Relaxed structures: MgZr3

In MgZr3, every Mg atom was replaced by Al or Zn. Each began in the structure of MgZr3, and the atoms and the lattice relaxed within its symmetry.

MgZr3 (Pmm2), relaxed in PBEsol (our DFT code):
{"group": "Pmm2", "cell": {"a": 3.071, "b": 5.193, "c": 5.526}, "sites": [["Mg", "1a", 0, 0, 0.0006], ["Zr", "1b", 0, 0.5, 0.3379], ["Zr", "1c", 0.5, 0, 0.4907], ["Zr", "1d", 0.5, 0.5, 0.8257]]}

MgZr3 (Pmm2), relaxed in rev-vdW-DF2 (VASP):
{"group": "Pmm2", "cell": {"a": 3.093, "b": 5.22, "c": 5.547}, "sites": [["Mg", "1a", 0, 0, 0.0001], ["Zr", "1b", 0, 0.5, 0.3372], ["Zr", "1c", 0.5, 0, 0.4902], ["Zr", "1d", 0.5, 0.5, 0.8274]]}

MgZr3 (Pmm2), relaxed in r2SCAN+SOC (our DFT code):
{"group": "Pmm2", "cell": {"a": 3.124, "b": 5.256, "c": 5.588}, "sites": [["Mg", "1a", 0, 0, 0.0016], ["Zr", "1b", 0, 0.5, 0.3354], ["Zr", "1c", 0.5, 0, 0.489], ["Zr", "1d", 0.5, 0.5, 0.8289]]}

MgZr3 (Pmm2), relaxed in MS1 (VASP):
{"group": "Pmm2", "cell": {"a": 3.121, "b": 5.26, "c": 5.575}, "sites": [["Mg", "1a", 0, 0, 0.0005], ["Zr", "1b", 0, 0.5, 0.3384], ["Zr", "1c", 0.5, 0, 0.4897], ["Zr", "1d", 0.5, 0.5, 0.8264]]}

AlZr3 (Pmm2), relaxed in r2SCAN (our DFT code):
{"group": "Pmm2", "cell": {"a": 3.149, "b": 5.067, "c": 5.379}, "sites": [["Al", "1a", 0, 0, 0.9896], ["Zr", "1b", 0, 0.5, 0.335], ["Zr", "1c", 0.5, 0, 0.4794], ["Zr", "1d", 0.5, 0.5, 0.8509]]}

AlZr3 (Pmm2), relaxed in PBEsol (our DFT code):
{"group": "Pmm2", "cell": {"a": 3.089, "b": 5.034, "c": 5.324}, "sites": [["Al", "1a", 0, 0, 0.9898], ["Zr", "1b", 0, 0.5, 0.3355], ["Zr", "1c", 0.5, 0, 0.4814], ["Zr", "1d", 0.5, 0.5, 0.8481]]}

AlZr3 (Pmm2), relaxed in r2SCAN+SOC (our DFT code):
{"group": "Pmm2", "cell": {"a": 3.15, "b": 5.067, "c": 5.377}, "sites": [["Al", "1a", 0, 0, 0.9895], ["Zr", "1b", 0, 0.5, 0.3351], ["Zr", "1c", 0.5, 0, 0.4795], ["Zr", "1d", 0.5, 0.5, 0.8507]]}

AlZr3 (Pmm2), relaxed in MS1 (VASP):
{"group": "Pmm2", "cell": {"a": 3.142, "b": 5.074, "c": 5.376}, "sites": [["Al", "1a", 0, 0, 0.9891], ["Zr", "1b", 0, 0.5, 0.3359], ["Zr", "1c", 0.5, 0, 0.4806], ["Zr", "1d", 0.5, 0.5, 0.8493]]}

ZnZr3 (Pmm2), relaxed in r2SCAN (our DFT code):
{"group": "Pmm2", "cell": {"a": 3.113, "b": 5.055, "c": 5.347}, "sites": [["Zn", "1a", 0, 0, 0.9957], ["Zr", "1b", 0, 0.5, 0.3334], ["Zr", "1c", 0.5, 0, 0.4759], ["Zr", "1d", 0.5, 0.5, 0.8499]]}

ZnZr3 (Pmm2), relaxed in rev-vdW-DF2 (VASP):
{"group": "Pmm2", "cell": {"a": 3.083, "b": 5.041, "c": 5.318}, "sites": [["Zn", "1a", 0, 0, 0.9919], ["Zr", "1b", 0, 0.5, 0.3368], ["Zr", "1c", 0.5, 0, 0.4767], ["Zr", "1d", 0.5, 0.5, 0.8495]]}

ZnZr3 (Pmm2), relaxed in r2SCAN+SOC (our DFT code):
{"group": "Pmm2", "cell": {"a": 3.112, "b": 5.056, "c": 5.346}, "sites": [["Zn", "1a", 0, 0, 0.996], ["Zr", "1b", 0, 0.5, 0.3333], ["Zr", "1c", 0.5, 0, 0.4762], ["Zr", "1d", 0.5, 0.5, 0.8495]]}

ZnZr3 (Pmm2), relaxed in MS1 (VASP):
{"group": "Pmm2", "cell": {"a": 3.102, "b": 5.057, "c": 5.324}, "sites": [["Zn", "1a", 0, 0, 0.9916], ["Zr", "1b", 0, 0.5, 0.3383], ["Zr", "1c", 0.5, 0, 0.4734], ["Zr", "1d", 0.5, 0.5, 0.8515]]}

AlZr3 (Pmm2), held on the lattice of MgZr3, relaxed in r2SCAN (our DFT code):
{"group": "Pmm2", "cell": {"a": 3.124, "b": 5.256, "c": 5.589}, "sites": [["Al", "1a", 0, 0, 0.9972], ["Zr", "1b", 0, 0.5, 0.3297], ["Zr", "1c", 0.5, 0, 0.4834], ["Zr", "1d", 0.5, 0.5, 0.8446]]}

AlZr3 (Pmm2), held on the lattice of MgZr3, relaxed in PBEsol (our DFT code):
{"group": "Pmm2", "cell": {"a": 3.071, "b": 5.193, "c": 5.526}, "sites": [["Al", "1a", 0, 0, 0.9967], ["Zr", "1b", 0, 0.5, 0.3304], ["Zr", "1c", 0.5, 0, 0.4858], ["Zr", "1d", 0.5, 0.5, 0.8419]]}

AlZr3 (Pmm2), held on the lattice of MgZr3, relaxed in r2SCAN+SOC (our DFT code):
{"group": "Pmm2", "cell": {"a": 3.124, "b": 5.255, "c": 5.588}, "sites": [["Al", "1a", 0, 0, 0.9972], ["Zr", "1b", 0, 0.5, 0.3297], ["Zr", "1c", 0.5, 0, 0.4835], ["Zr", "1d", 0.5, 0.5, 0.8444]]}

AlZr3 (Pmm2), held on the lattice of MgZr3, relaxed in MS1 (VASP):
{"group": "Pmm2", "cell": {"a": 3.121, "b": 5.26, "c": 5.576}, "sites": [["Al", "1a", 0, 0, 0.9963], ["Zr", "1b", 0, 0.5, 0.3311], ["Zr", "1c", 0.5, 0, 0.4847], ["Zr", "1d", 0.5, 0.5, 0.8427]]}
